Relaxed structures: Ba3Ag4Sn2

Films of Ba3Ag4Sn2 were cut with (001) or (110) faces. Each has the bulk's composition, and bare surfaces. Indices refer to the conventional cell of the ordered crystal (C2/m). On the hexagonal axes of the simpler crystal in which Ag and Sn aren't told apart, (001) is of the type {10-11} and (110) is of the type {21-31}. The in-plane lattice was held at the bulk's, and all atoms relaxed.

Ba3Ag4Sn2 (C2/m), relaxed in r2SCAN:
{"group": "C2/m", "cell": {"a": 12.604, "b": 4.877, "c": 9.575, "beta": 100.43}, "sites": [["Ag", "4i", 0.0529, 0, 0.3851], ["Ag", "4i", 0.2195, 0.5, 0.057], ["Ba", "2a", 0, 0, 0], ["Ba", "4i", 0.174, 0.5, 0.6682], ["Sn", "4i", 0.1023, 0.5, 0.2821]]}

The (001) surface of Ba3Ag4Sn2 (C2/m), 9.3 Å film, relaxed in r2SCAN:
9
Lattice="4.8751 0 0 -2.4376 6.3041 0 0 0 20.1743" pbc="T T F"
Ag 0 1.827 6.701
Ba 0 5.384 7.09
Sn 2.438 2.748 7.272
Ag 2.438 4.594 9.515
Ba 0 1.958 10.087
Ag 0 5.626 10.659
Sn 2.438 1.167 12.902
Ba 2.438 4.836 13.084
Ag 0 2.089 13.473

The (001) surface of Ba3Ag4Sn2 (C2/m), 9.3 Å film, relaxed in PBEsol:
9
Lattice="4.8026 0 0 -2.4013 6.1902 0 0 0 20.1743" pbc="T T F"
Ag 0 1.738 6.75
Ba 0 5.275 7.156
Sn 2.401 2.691 7.328
Ag 2.401 4.515 9.522
Ba 0 1.922 10.087
Ag 0 5.52 10.652
Sn 2.401 1.154 12.846
Ba 2.401 4.76 13.019
Ag 0 2.107 13.424

The (110) surface of Ba3Ag4Sn2 (C2/m), 8.9 Å film, relaxed in r2SCAN:
18
Lattice="9.575 0.1019 0 -1.2059 6.651 0 0 0 20.998" pbc="T T F"
Sn 5.8 6.563 6.355
Ba 2.489 5.739 6.848
Ag 8.219 5.527 7.125
Ag 3.701 2.41 8.051
Ba -0.121 1.929 8.29
Ag 6.085 1.196 8.582
Ag 0.046 5.344 9.468
Ba 6.021 4.74 9.705
Sn 2.412 3.958 9.895
Sn 7.22 1.568 11.104
Ba 3.611 0.786 11.293
Ag 0.011 0.081 11.53
Ag 3.548 4.331 12.416
Ba 0.178 3.495 12.708
Ag 5.931 3.116 12.947
Ag 0.208 6.651 13.873
Ba 5.937 6.438 14.15
Sn 2.627 5.614 14.643

The (110) surface of Ba3Ag4Sn2 (C2/m), 8.9 Å film, relaxed in PBEsol:
18
Lattice="9.4497 -0.0004 0 -1.2598 6.5191 0 0 0 20.998" pbc="T T F"
Sn 5.577 6.096 6.448
Ba 2.263 5.698 6.934
Ag 8.036 5.248 7.188
Ag 3.729 2.497 8.014
Ba -0.172 1.849 8.316
Ag 5.971 1.057 8.58
Ag -0.023 5.188 9.506
Ba 5.924 4.55 9.793
Sn 2.35 3.866 9.901
Sn 7.099 1.439 11.098
Ba 3.525 0.755 11.205
Ag 0.023 0.118 11.492
Ag 3.478 4.248 12.418
Ba 0.172 3.457 12.682
Ag 5.721 2.808 12.984
Ag 1.413 0.057 13.81
Ba 5.927 6.127 14.064
Sn 2.613 5.729 14.55
